Relaxed structures: CdZnC4N4S4

A uniaxial stress strained CdZnC4N4S4 along [001]. Positive strain is tensile. Indices refer to the conventional cell of the ordered crystal (I-4). The atoms and the rest of the lattice relaxed, so that the only stress is the imposed one.

CdZnC4N4S4 (I-4), -1.2% uniaxial strain along [001], relaxed in PBEsol (VASP):
{"group": "I-4", "cell": {"a": 11.055, "c": 4.625}, "sites": [["C", "8g", 0.0695, 0.7258, 0.1148], ["Cd", "2a", 0, 0, 0], ["N", "8g", 0.0417, 0.6392, 0.9833], ["S", "8g", 0.1115, 0.8435, 0.3045], ["Zn", "2d", 0, 0.5, 0.75]]}

CdZnC4N4S4 (I-4), +1.2% uniaxial strain along [001], relaxed in PBEsol (VASP):
{"group": "I-4", "cell": {"a": 11.01, "c": 4.737}, "sites": [["C", "8g", 0.0683, 0.7254, 0.1122], ["Cd", "2a", 0, 0, 0], ["N", "8g", 0.0414, 0.6391, 0.9804], ["S", "8g", 0.1091, 0.8427, 0.3018], ["Zn", "2d", 0, 0.5, 0.75]]}

CdZnC4N4S4 (I-4), +2.4% uniaxial strain along [001], relaxed in PBEsol (VASP):
{"group": "I-4", "cell": {"a": 10.989, "c": 4.794}, "sites": [["C", "8g", 0.0677, 0.7251, 0.1109], ["Cd", "2a", 0, 0, 0], ["N", "8g", 0.0412, 0.639, 0.979], ["S", "8g", 0.1079, 0.8422, 0.3006], ["Zn", "2d", 0, 0.5, 0.75]]}

CdZnC4N4S4 (I-4), +2.4% uniaxial strain along [001], other dimensions held, relaxed in PBEsol (VASP):
{"group": "I-4", "cell": {"a": 11.028, "c": 4.794}, "sites": [["C", "8g", 0.0661, 0.725, 0.1102], ["Cd", "2a", 0, 0, 0], ["N", "8g", 0.0397, 0.6392, 0.9786], ["S", "8g", 0.1064, 0.8417, 0.2999], ["Zn", "2d", 0, 0.5, 0.75]]}
